Relaxed structures from a DFT study of InGaZnO4 (R3m) with Ti on 25% of the Ga sites (3.1×10²¹ cm⁻³); crystal with Ga and Zn in separate layers, periodic array of neutral dopants, at the undoped r2SCAN lattice

They can include metastable forms, forms that only their symmetry keeps from distorting, and reference structures, such as a clean host or a free molecule. Many lattices were held, and may come from another functional.

A doped cell (Ga3In4TiZn4O16, net moment 0.3 μB), relaxed in r2SCAN on the undoped crystal's lattice:
{"group": "R3m", "cell": {"a": 6.621, "c": 25.765}, "sites": [["Ga", "9b", 0.0015, 0.5007, 0.0684], ["In", "3a", 0, 0, 0.2855], ["In", "9b", 0.0017, 0.5009, 0.2835], ["O", "3a", 0, 0, 0.146], ["O", "3a", 0, 0, 0.4028], ["O", "3a", 0, 0, 0.5756], ["O", "3a", 0, 0, 0.9924], ["O", "9b", 0.1674, 0.3348, 0.9107], ["O", "9b", 0.1682, 0.3363, 0.4777], ["O", "9b", 0.1683, 0.3366, 0.3268], ["O", "9b", 0.169, 0.3379, 0.7358], ["Ti", "3a", 0, 0, 0.0686], ["Zn", "3a", 0, 0, 0.4995], ["Zn", "9b", 0.002, 0.501, 0.5018]]}
